Computed properties of K3BSb2 (C2/c)

This crystal was modelled from K3BAs2 (C2/c) by replacing As by Sb.

Structure relaxed by HSE06 in the program VASP. Also run on that structure: rSCAN (VASP). Relaxed separately: r2SCAN (VASP) and the machine-learned potential PET-MAD-S 1.6.

Computing times, on virtual CPUs of a shared Intel Xeon server
Method | k-points | One run
HSE06 (VASP) | 3×3×2 | 8.3 min on 16 CPUs
r2SCAN (VASP) | 4×4×3 | 6.3 min on 2 CPUs
rSCAN (VASP) | 4×4×3 | 6.5 min on 2 CPUs
TASK (VASP) | 4×4×3 | 22 min on 2 CPUs
HSE12 (VASP) | 2×2×2 | 4.1 min on 4 CPUs
PET-MAD-S 1.6 | n/a | under 1 s on 1 CPU
One run is the wall time to compute the 12-atom cell from scratch, at fixed geometry with those k-points, plus any analysis of its bands, orbitals and charges, which differs between methods. Semilocal runs correct the energies, forces and stresses of HSE06 (VASP) for a coarse k-mesh, and a single run's time leaves them out.

Spin-orbit coupling is left out of the properties listed below, though the crystal holds Sb. The HSE06 k-mesh is coarse, which can put its gap about 0.05 eV off.

data_K3BSb2
_symmetry_space_group_name_H-M 'C2/c'
_symmetry_Int_Tables_number 15
_cell_length_a 10.404
_cell_length_b 9.635
_cell_length_c 9.675
_cell_angle_alpha 90
_cell_angle_beta 111.8
_cell_angle_gamma 90
loop_
_atom_site_label
_atom_site_fract_x
_atom_site_fract_y
_atom_site_fract_z
B1 0 0.2155 0.25
K1 0 0.1313 0.75
K2 0.3078 0.0586 0.5221
Sb1 0.1411 0.2217 0.144

Property | HSE06 | r2SCAN | PET-MAD-S 1.6 | rSCAN
Band gap (eV) | 1.61 | 1.29 | n/a | 1.31
Formation energy (eV/atom) | −0.211 | −0.311 | −0.338 | n/a
Volume per atom (Å³) | 37.52 | 37.05 | 37.17 | n/a
Bulk modulus (GPa) | n/a | n/a | 15 | n/a
Harmonic-mean electron mass (m_e) | 0.687 | 0.684 | n/a | 0.713
Harmonic-mean hole mass (m_e) | 0.64 | 0.67 | n/a | 0.67

In HSE06 the gap is indirect. TASK in the program VASP disagrees on the band gap, giving 2.23 eV.

At 0 K, PET-MAD-S 1.6 finds no imaginary vibration in a supercell of 48 atoms.